Crystal record: WMoSe3Te (Imm2)

The starting structure is that of WSe2 (P6_3/mmc), with 1/2 of the W replaced by Mo and 1/4 of the Se replaced by Te in one ordered arrangement.

How was it computed?
VASP relaxed the cell in PBE+D3(BJ), with PBE PAW potentials (Se, Mo_sv, Te, W_sv), a 450 eV cutoff, Gaussian smearing of 0.1 eV. That geometry also served for r2SCAN+rVV10 (VASP).

Computing times, on virtual CPUs of a shared server
Method | k-points | One run
PBE+D3(BJ) (VASP) | 9×9×9 | 2.1 min on 16 CPUs
r2SCAN+rVV10 (VASP) | 9×9×9 | 7.7 min on 16 CPUs
One run is the wall time to compute the 12-atom cell from scratch, at fixed geometry with those k-points, plus any analysis of its bands, orbitals and charges, which differs between methods.

Spin-orbit coupling is left out of the properties listed below, though the crystal holds Te and W.

Where are the atoms?
The crystal is orthorhombic (Imm2). Its primitive cell in fractional coordinates:
a, b, c = 3.336, 5.767, 13.475 Å; α, β, γ = 102.36°, 97.11°, 90°
Se 0.4351 0.7667 0.8702
Se 0.1866 0.8554 0.3731
Se 0.5649 0.8964 0.1298
Se 0.3135 0.9787 0.6269
Se 0.6865 0.3518 0.3731
Se 0.8134 0.4823 0.6269
Mo 0.7503 0.0839 0.5007
Mo 0.2497 0.5833 0.4993
Te 0.9285 0.2629 0.857
Te 0.0715 0.4059 0.143
W 0 0.6755 0
W 0.5 0.1572 0

Mo has 6 Se at 2.54 Å.

What does the calculation predict?
Property | PBE+D3(BJ) | r2SCAN+rVV10
Band gap (eV) | 0.75 | 0.85
Formation energy (eV/atom) | −0.481 | n/a
Volume per atom (Å³) | 20.93 | n/a

In PBE+D3(BJ) the gap is indirect; the valence edge is mainly Mo d and W d; the conduction edge is mainly Mo d and W d.